Relaxed structures: LaSc6InN8

In LaSc6InN8, every In atom was replaced by Al or Ga. Each began in the structure of LaSc6InN8, and the atoms and the lattice relaxed within its symmetry.

LaSc6AlN8 (C2/m), unstable to distortion according to a learned potential, relaxed in PBEsol (VASP):
{"group": "C2/m", "cell": {"a": 10.19, "b": 4.564, "c": 9.001, "beta": 115.93}, "sites": [["Al", "2a", 0, 0, 0], ["La", "2c", 0, 0, 0.5], ["N", "2b", 0, 0.5, 0], ["N", "2d", 0, 0.5, 0.5], ["N", "4i", 0.0019, 0, 0.7789], ["N", "4i", 0.2335, 0.5, 0.3627], ["N", "4i", 0.2477, 0, 0.1225], ["Sc", "4i", 0.0026, 0.5, 0.7649], ["Sc", "4i", 0.2419, 0, 0.3616], ["Sc", "4i", 0.2454, 0.5, 0.1174]]}

LaSc6GaN8 (C2/m), unstable to distortion according to a learned potential, relaxed in PBEsol (VASP):
{"group": "C2/m", "cell": {"a": 10.279, "b": 4.61, "c": 8.952, "beta": 115.73}, "sites": [["Ga", "2a", 0, 0, 0], ["La", "2c", 0, 0, 0.5], ["N", "2b", 0, 0.5, 0], ["N", "2d", 0, 0.5, 0.5], ["N", "4i", 0.0005, 0, 0.2253], ["N", "4i", 0.2346, 0.5, 0.3634], ["N", "4i", 0.2418, 0.5, 0.8727], ["Sc", "4i", 0.0005, 0.5, 0.7627], ["Sc", "4i", 0.2448, 0.5, 0.1169], ["Sc", "4i", 0.2451, 0, 0.3635]]}
